TiGeSe4O12 (P-1)

TiGeSe4O12 was modelled from TeSe2O6 (P21/c) by replacing 50% of the Te by Ti in an ordered pattern, then replacing Te by Ge.

VASP relaxed the cell in r2SCAN, with PBE PAW potentials (O, Ti_sv, Ge_d, Se), a 520 eV cutoff, Gaussian smearing of 0.02 eV. That geometry also served for the hybrid HSE06 (VASP). A copy was also relaxed with PBEsol (VASP).

Computing times, on virtual CPUs of a shared Intel Xeon server
Method | k-points | One run
r2SCAN (VASP) | 5×3×3 | not given
r2SCAN (GPAW) | 5×3×3 | 9.7 min on 8 CPUs
PBEsol (VASP) | 5×3×3 | not given
LAK (VASP) | 5×3×3 | not given
HSE06 (VASP) | 3×2×2 | not given
sX-LDA (VASP) | 3×2×2 | not given
HSE06+BSE (VASP) | 6×3×4 | not given
One run is the wall time to compute the 18-atom cell from scratch, at fixed geometry with those k-points, plus any analysis of its bands, orbitals and charges, which differs between methods. The time of a method with +BSE in its name includes its semilocal bands and screening, but not the run whose gap it borrows.

An atom moved by 1.9 Å as the cell relaxed, so its bonds may not be those that it was built with. The cell's proportions changed by 68% as it relaxed.

The crystal is triclinic (P-1). Its primitive cell in POSCAR format:
TiGeSe4O12
1.0
5.0254 0.0499 -1.1095
0.0327 7.0607 0.0215
-3.536 -0.0594 8.4348
O Se Ti Ge
12 4 1 1
Direct
0.0955 0.7066 0.3946
0.9045 0.2934 0.6054
0.8764 0.206 0.0841
0.1236 0.794 0.9159
0.2847 0.6087 0.7381
0.7153 0.3913 0.2619
0.7186 0.0882 0.7634
0.2814 0.9118 0.2366
0.3143 0.1568 0.0186
0.6857 0.8432 0.9814
0.659 0.6578 0.467
0.341 0.3422 0.533
0.2703 0.6771 0.2849
0.7297 0.3229 0.7151
0.7111 0.1632 0.1988
0.2889 0.8368 0.8012
0 0.5 0.5
0 0 0

At 0 K, the machine-learned potential MACE-MPA-0 finds no imaginary vibration in a supercell of 72 atoms.

Property | r2SCAN | HSE06 | PBEsol
Band gap (eV) | 3.30 | 4.45 | 2.89
Formation energy (eV/atom) | −1.415 | n/a | −1.381
Volume per atom (Å³) | 15.09 | n/a | 14.93

In r2SCAN the gap is indirect; the valence edge is mainly O p; the conduction edge is mainly Ti d. Excitons were added by the Bethe-Salpeter equation (HSE06+BSE, in VASP), on r2SCAN bands moved rigidly to the gap of HSE06. In tests, such excitons' binding energies lay 10 to 90% above those of published calculations. The ions are held still. In a polar crystal their screening weakens the real binding, at times severalfold if it is well under 1 eV. The equation's k-mesh and limited bands can put its refractive index 5% off, or 10% near the absorption edge. HSE06's gap is often 1 to 3 eV too narrow in a wide-gap crystal, and about 1 eV in a thin film, which puts the excitons too low by as much, and an index up to 15% too high. In HSE06+BSE, the lowest direct exciton's binding energy is 1.37 eV, the lowest bright exciton's energy is 3.35 eV and the mean refractive index at 589 nm is 2.05. The binding energy counts from the smallest direct gap, and that exciton is dark or weak.